Computed properties of HfW3Si4 (Pmm2)

This crystal was modelled from ZrTi3Si4 (Pmm2; itself made from TiSi by substitution) by replacing Ti by W, then replacing Zr by Hf.

VASP relaxed the cell in PBEsol, with PBE PAW potentials (Si, Hf_pv, W_sv), a 500 eV cutoff, Gaussian smearing of 0.1 eV. A copy was also relaxed with the machine-learned potential PET-OMAD-S.

Computing times, on virtual CPUs of a shared server
Method | k-points | One run
PBEsol (VASP) | 13×5×8 | 2.8 min on 2 CPUs
r2SCAN (VASP) | 13×5×8 | 4.3 min on 4 CPUs
PET-OMAD-S | n/a | under 1 s on 1 CPU
One run is the wall time to compute the 8-atom cell from scratch, at fixed geometry with those k-points, plus any analysis of its bands, orbitals and charges, which differs between methods.

The density of states is a broadened average over interpolated bands, and can be 20% or more from the value at the Fermi level itself.

data_HfW3Si4
_symmetry_space_group_name_H-M 'Pmm2'
_symmetry_Int_Tables_number 25
_cell_length_a 3.091
_cell_length_b 7.637
_cell_length_c 5.145
_cell_angle_alpha 90
_cell_angle_beta 90
_cell_angle_gamma 90
loop_
_atom_site_label
_atom_site_fract_x
_atom_site_fract_y
_atom_site_fract_z
Si1 0 0.2532 0.6211
Si2 0.5 0.2646 0.1388
W1 0 0.5 0.9679
W2 0.5 0.5 0.4729
W3 0.5 0 0.4719
Hf1 0 0 0.9736

Property | Method and value
Formation energy (eV/atom) | PBEsol gives −0.192, PET-OMAD-S gives −0.204
Volume per atom (Å³) | PBEsol gives 15.18, PET-OMAD-S gives 15.31
Bulk modulus (GPa) | PET-OMAD-S gives 175
Density of states at E_F (states/eV per atom) | PBEsol gives 0.41

It has no band gap in PBEsol, and the states at the Fermi level are mainly W d.

At 0 K, PET-OMAD-S finds it unstable, with imaginary vibration in a supercell of 64 atoms (down to 37i cm⁻¹).